Relaxed structures: LiTaO3

Biaxial strain was applied to LiTaO3 in the (0001) plane. Positive strain is tensile. The atoms and the rest of the lattice relaxed, so that the only stress is the imposed one.

LiTaO3 (R3c), -1.5% biaxial strain in the (0001) plane, relaxed in PBEsol (VASP):
{"group": "R3c", "cell": {"a": 5.067, "c": 13.912}, "sites": [["Li", "6a", 0, 0, 0.2844], ["O", "18b", 0.0429, 0.345, 0.0685], ["Ta", "6a", 0, 0, 0.4985]]}

LiTaO3 (R3c), -3% biaxial strain in the (0001) plane, relaxed in PBEsol (VASP):
{"group": "R3c", "cell": {"a": 4.99, "c": 14.05}, "sites": [["Li", "6a", 0, 0, 0.2868], ["O", "18b", 0.0381, 0.3461, 0.0678], ["Ta", "6a", 0, 0, 0.4981]]}

LiTaO3 (R3c), -4.5% biaxial strain in the (0001) plane, relaxed in PBEsol (VASP):
{"group": "R3c", "cell": {"a": 4.913, "c": 14.193}, "sites": [["Li", "6a", 0, 0, 0.2893], ["O", "18b", 0.0335, 0.3472, 0.067], ["Ta", "6a", 0, 0, 0.4978]]}

LiTaO3 (R3c), -4.5% biaxial strain in the (0001) plane, other dimensions held, relaxed in PBEsol (VASP):
{"group": "R3c", "cell": {"a": 4.913, "c": 13.779}, "sites": [["Li", "6a", 0, 0, 0.2891], ["O", "18b", 0.0305, 0.3492, 0.067], ["Ta", "6a", 0, 0, 0.4982]]}
